Relaxed structures: PdPtB

The Pt and Pd atoms of PdPtB were arranged in different patterns on the sites that they share. All patterns used one cell of 12 atoms with 8 of these sites, and the atoms and the lattice relaxed.

PdPtB (Pmn21), relaxed in r2SCAN:
{"group": "Pmn2_1", "cell": {"a": 3.22, "b": 4.452, "c": 5.419}, "sites": [["B", "2a", 0, 0.7675, 0.0001], ["Pd", "2a", 0, 0.4969, 0.3387], ["Pt", "2a", 0, 0.0053, 0.6611]]}

PdPtB (Pmn21), relaxed in PBEsol:
{"group": "Pmn2_1", "cell": {"a": 3.191, "b": 4.478, "c": 5.324}, "sites": [["B", "2a", 0, 0.7622, 0.0001], ["Pd", "2a", 0, 0.4997, 0.3398], ["Pt", "2a", 0, 0.0035, 0.6601]]}

PdPtB (P2/m), relaxed in r2SCAN:
{"group": "P2/m", "cell": {"a": 4.543, "b": 3.205, "c": 5.323, "beta": 92.01}, "sites": [["B", "1c", 0, 0, 0.5], ["B", "1e", 0.5, 0.5, 0], ["Pd", "2n", 0.2447, 0.5, 0.3417], ["Pt", "2m", 0.2524, 0, 0.8393]]}

PdPtB (P2/m), relaxed in PBEsol:
{"group": "P2/m", "cell": {"a": 4.544, "b": 3.18, "c": 5.255, "beta": 91.52}, "sites": [["B", "1c", 0, 0, 0.5], ["B", "1e", 0.5, 0.5, 0], ["Pd", "2n", 0.2472, 0.5, 0.3422], ["Pt", "2m", 0.2502, 0, 0.8406]]}

PdPtB (Fdd2), relaxed in PBEsol:
{"group": "Fdd2", "cell": {"a": 8.981, "b": 10.672, "c": 6.34}, "sites": [["B", "16b", 0.0069, 0.2466, 0.7434], ["Pd", "16b", 0.1226, 0.0834, 0.2416], ["Pt", "16b", 0.1216, 0.3257, 0.9961]]}

PdPtB (Cm), relaxed in PBEsol:
{"group": "Cm", "cell": {"a": 9.017, "b": 6.374, "c": 6.946, "beta": 130.41}, "sites": [["B", "2a", 0.2493, 0.5, 0.496], ["B", "2a", 0.2526, 0, 0.4982], ["B", "4b", 0.2593, 0.2466, 0.0025], ["Pd", "2a", 0.2074, 0.5, 0.1528], ["Pd", "2a", 0.3033, 0.5, 0.844], ["Pd", "4b", 0.4614, 0.252, 0.6608], ["Pt", "2a", 0.2151, 0, 0.1635], ["Pt", "2a", 0.297, 0, 0.8352], ["Pt", "4b", 0.0538, 0.25, 0.341]]}
